Crystal record: Sn2Re2Se5Te3 (P3m1)

This crystal was built from W2Re2Se5Te3 (P3m1; itself made from WSe2 by substitution) by replacing W by Pt, then replacing Pt by Sn.

Structure relaxed by rev-vdW-DF2 in the program VASP. Also run on that structure: the hybrid HSE06 (VASP) and r2SCAN+rVV10 (VASP).

Computing times, on virtual CPUs of a shared Intel Xeon server
Method | k-points | One run
rev-vdW-DF2 (VASP) | 10×10×1 | 3.5 min on 16 CPUs
r2SCAN+rVV10 (VASP) | 10×10×1 | 13 min on 2 CPUs
HSE06 (VASP) | 10×10×1 | 42 min on 16 CPUs
One run is the wall time to compute the 12-atom cell from scratch, at fixed geometry with those k-points, plus any analysis of its bands, orbitals and charges, which differs between methods. HSE06 (VASP) takes its exact exchange from every second k-point along each axis.

A machine-learned potential finds that this structure, once disturbed, distorts and gains at least 99 meV per atom. HSE06 tends to make a metal's bands too wide and its moments too large, so a GGA is often nearer to measurement. The density of states is a broadened average over interpolated bands, and can be 20% or more from the value at the Fermi level itself.

The crystal is trigonal (P3m1). Its primitive cell in POSCAR format:
Sn2Re2Se5Te3
1.0
3.6335 0 0
-1.8167 3.1467 0
0 0 26.2474
Se Te Sn Re
5 3 2 2
Direct
0.6667 0.3333 0.4361
0.6667 0.3333 0.301
0.6667 0.3333 0.9411
0.6667 0.3333 0.8272
0 0 0.5437
0 0 0.1923
0 0 0.0624
0 0 0.7066
0 0 0.3694
0.6667 0.3333 0.609
0.6667 0.3333 0.1268
0 0 0.8845

Property | Method and value
Formation energy (eV/atom) | rev-vdW-DF2 gives 0.026
Volume per atom (Å³) | rev-vdW-DF2 gives 25.01
Density of states within 0.4 eV of E_F (states/eV per atom) | rev-vdW-DF2 gives 0.61, HSE06 gives 0.34, r2SCAN+rVV10 gives 0.53

It has no band gap in rev-vdW-DF2. It has none in HSE06 either.

In rev-vdW-DF2 it is unstable against its elements.